Relaxed structures: GaAlSe3

Superlattices of GaAlSe3 and GaAlS3 were built with (001) interfaces. Each has n planes of Se and then n of S, and n was varied. Indices refer to the conventional cell of the ordered crystal (Cc). Each stands free: its atoms and lattice relaxed, so the two kinds of layer share one in-plane lattice. The two pure crystals are given unstrained, in the same structure.

Ga2Al2Se3S3 (P1), 2 + 2 superlattice, relaxed in PBE (GPAW):
20
Lattice="6.7026 -0.002 0.002 -3.3531 5.8558 0.0069 3.3545 1.6582 12.4938" pbc="T T T"
Se -2.745 5.853 0.161
Al 3.993 1.915 2.427
Ga 0.431 3.811 2.439
S 2.728 3.74 3.136
S -0.494 5.871 3.147
S 6.029 2.032 3.273
Al 2.71 3.773 5.44
Ga -0.423 5.688 5.497
S 3.973 5.609 6.141
S 3.829 1.888 6.206
S 0.68 3.899 6.299
Al 3.967 5.641 8.46
Ga 3.761 1.718 8.572
Se 6.164 1.825 9.217
Se 2.621 3.777 9.297
Se 6.09 5.618 9.433
Al 6.09 1.685 11.685
Ga 2.938 3.597 11.766
Se 7.251 3.709 12.47
Se 4.099 5.661 12.478
